Relaxed structures: Na2SrBe2F8

Shear strain was applied to Na2SrBe2F8 between [11-20] and [1-100]. The strain is the decrease of the right angle between them, in hundredths of a radian. Only the atoms relaxed in the strained cells.

Na2SrBe2F8 (R-3m), +1.2% shear strain between [11-20] and [1-100], relaxed in HSE06 (VASP):
{"group": "P-1", "cell": {"a": 5.272, "b": 5.3, "c": 6.973, "alpha": 67.83, "beta": 67.87, "gamma": 60.52}, "sites": [["Be", "2i", 0.4072, 0.408, 0.7756], ["F", "2i", 0.2185, 0.3325, 0.6973], ["F", "2i", 0.2522, 0.7781, 0.3014], ["F", "2i", 0.3242, 0.3227, 0.0229], ["F", "2i", 0.3312, 0.7481, 0.7003], ["Na", "2i", 0.1987, 0.2018, 0.4001], ["Sr", "1a", 0, 0, 0]]}

Na2SrBe2F8 (R-3m), +1.2% shear strain between [11-20] and [1-100], relaxed in r2SCAN (VASP):
{"group": "P-1", "cell": {"a": 5.198, "b": 5.225, "c": 6.917, "alpha": 67.97, "beta": 68.01, "gamma": 60.52}, "sites": [["Be", "2i", 0.4085, 0.4095, 0.7716], ["F", "2i", 0.2135, 0.3375, 0.6929], ["F", "2i", 0.2479, 0.7831, 0.3059], ["F", "2i", 0.3246, 0.3235, 0.022], ["F", "2i", 0.3358, 0.7529, 0.6954], ["Na", "2i", 0.1971, 0.2009, 0.4032], ["Sr", "1a", 0, 0, 0]]}

Na2SrBe2F8 (R-3m), +2.4% shear strain between [11-20] and [1-100], relaxed in HSE06 (VASP):
{"group": "P-1", "cell": {"a": 5.245, "b": 5.3, "c": 6.966, "alpha": 67.96, "beta": 68.05, "gamma": 61.03}, "sites": [["Be", "2i", 0.4064, 0.4077, 0.7755], ["F", "2i", 0.2162, 0.3338, 0.6958], ["F", "2i", 0.2537, 0.7776, 0.3015], ["F", "2i", 0.3227, 0.3196, 0.0227], ["F", "2i", 0.3317, 0.7465, 0.7019], ["Na", "2i", 0.1977, 0.203, 0.4001], ["Sr", "1a", 0, 0, 0]]}

Na2SrBe2F8 (R-3m), +2.4% shear strain between [11-20] and [1-100], relaxed in r2SCAN (VASP):
{"group": "P-1", "cell": {"a": 5.171, "b": 5.226, "c": 6.911, "alpha": 68.11, "beta": 68.19, "gamma": 61.03}, "sites": [["Be", "2i", 0.4076, 0.4095, 0.7715], ["F", "2i", 0.2116, 0.3384, 0.6917], ["F", "2i", 0.2494, 0.7821, 0.3059], ["F", "2i", 0.3232, 0.321, 0.0219], ["F", "2i", 0.3358, 0.7519, 0.6968], ["Na", "2i", 0.1964, 0.2011, 0.4032], ["Sr", "1a", 0, 0, 0]]}

Na2SrBe2F8 (R-3m), +3.6% shear strain between [11-20] and [1-100], relaxed in HSE06 (VASP):
{"group": "P-1", "cell": {"a": 5.217, "b": 5.301, "c": 6.959, "alpha": 68.1, "beta": 68.23, "gamma": 61.56}, "sites": [["Be", "2i", 0.4108, 0.4046, 0.7755], ["F", "2i", 0.2254, 0.7412, 0.7032], ["F", "2i", 0.2468, 0.6678, 0.3006], ["F", "2i", 0.3292, 0.3122, 0.0228], ["F", "2i", 0.334, 0.2193, 0.6939], ["Na", "2i", 0.2034, 0.2012, 0.3996], ["Sr", "1a", 0, 0, 0]]}

Na2SrBe2F8 (R-3m), +3.6% shear strain between [11-20] and [1-100], relaxed in r2SCAN (VASP):
{"group": "P-1", "cell": {"a": 5.144, "b": 5.226, "c": 6.904, "alpha": 68.24, "beta": 68.37, "gamma": 61.56}, "sites": [["Be", "2i", 0.4126, 0.4065, 0.7715], ["F", "2i", 0.221, 0.7464, 0.6981], ["F", "2i", 0.2416, 0.6635, 0.3057], ["F", "2i", 0.3298, 0.3145, 0.0218], ["F", "2i", 0.3395, 0.2142, 0.6903], ["Na", "2i", 0.2025, 0.1977, 0.4024], ["Sr", "1a", 0, 0, 0]]}
